Rb2FeZnF6 (R3m)

The starting structure is that of Cs2MnNiF6 (R3m), with Ni replaced by Fe, Mn replaced by Zn, and Cs replaced by Rb.

Method
VASP relaxed the atoms and the lattice in PBE+U, with PBE PAW potentials (F, Fe_pv, Zn, Rb_sv), a 520 eV cutoff, Gaussian smearing of 0.05 eV, U = 5.3 eV on Fe d and 5×5×5 k-points along the computed cell's own vectors. r2SCAN was run once at that geometry, with no U, from the same starting spins. The spins are collinear and spin–orbit coupling is left out, so no moment has an orbital part. An atom's moment is the part within a sphere round it, so the atoms' moments needn't add up to the cell's. In a test, such moments on V to Ni lay typically 0.2 to 0.4 μB from measured ordered moments. In a test, a search of spin orders like the one below ended with antiparallel spins for three in four known antiferromagnets, and with parallel ones for seven in eight ferromagnets.

Computing times, on virtual CPUs of a shared Intel Xeon server
Method | k-points | Work | Runs | Total CPU time
PBE+U (VASP) | 5×5×5 | 1 cell of 20 atoms, relaxed | 4 | 3 h
r2SCAN (VASP) | 5×5×5 | 1 cell of 20 atoms, fixed geometry | 1 | 3.2 h
A total includes any relaxation, mostly from another method's geometry, and further runs for band edges, spin states, other properties or references, whose cells and meshes can differ.

The PBE+U formation energy is against the pure elements, each relaxed by the same method but with no U on Fe. It includes the fitted corrections of Wang et al. (2021) that the Materials Project uses: −0.462 eV for each F and −2.256 eV for each Fe. In a test on known compounds, such values lay typically 0.05 eV per atom from measured enthalpies, and over 0.18 in one case of ten. It doesn't show whether the crystal is stable against other compounds.

Results
Net spin moment of the 20-atom cell: PBE+U gives 8.00 μB, r2SCAN gives 8.00 μB
Formation energy: PBE+U gives −2.780 eV/atom
Volume: PBE+U gives 15.93 Å³ per atom

In PBE+U the state given has parallel spins, and a gap at the computed k-points. Its spins started with sizes of 5 μB on Fe. The crystal was first relaxed from a start with parallel spins, and one other pattern of signs was then tried at that geometry. The first state is the one given. The other had antiparallel spins that cancel, and lay within 1 meV per atom of Fe of it, above or below. So small a difference leaves the true order open. The relaxation kept the symmetry of the atoms and their starting spins. Any distortions of under 0.02 Å were then averaged out.

Structure
The crystal is trigonal (R3m). Its 20-atom cell in JSON:
{"lattice_angstrom": [[-3.0456, 5.2751, 0.0], [3.0456, 5.2751, 0.0], [-3.0456, -1.7584, -9.918]], "species": ["F", "F", "F", "F", "F", "F", "F", "F", "F", "F", "F", "F", "Fe", "Fe", "Zn", "Zn", "Rb", "Rb", "Rb", "Rb"], "fractional": [[0.3938, 0.2124, 0.3653], [0.8471, 0.7591, 0.3653], [0.3938, 0.7591, 0.3653], [0.6083, 0.7835, 0.6346], [0.1489, 0.2429, 0.6346], [0.6083, 0.2429, 0.6346], [0.2018, 0.5963, 0.8815], [0.7148, 0.0834, 0.8815], [0.2018, 0.0834, 0.8815], [0.7953, 0.4095, 0.1184], [0.2911, 0.9136, 0.1184], [0.7953, 0.9136, 0.1184], [0.4998, 0.0004, 0.5006], [0.4072, 0.1855, 0.7783], [0.9998, 0.0004, 0.0006], [0.5928, 0.8145, 0.2217], [0.8719, 0.2561, 0.3842], [0.1286, 0.7427, 0.6141], [0.7142, 0.5716, 0.8574], [0.2854, 0.4291, 0.1437]]}

Spin moments in μB, in the same order of atoms:
PBE+U: 0.02 0.02 0.02 0.04 0.04 0.04 0.02 0.02 0.02 0.00 0.00 0.00 3.77 3.78 0.01 0.00 0.00 0.00 0.00 0.00
r2SCAN: 0.04 0.04 0.04 0.07 0.07 0.07 0.03 0.03 0.03 0.00 0.00 0.00 3.71 3.67 0.01 0.00 0.00 0.00 0.00 0.00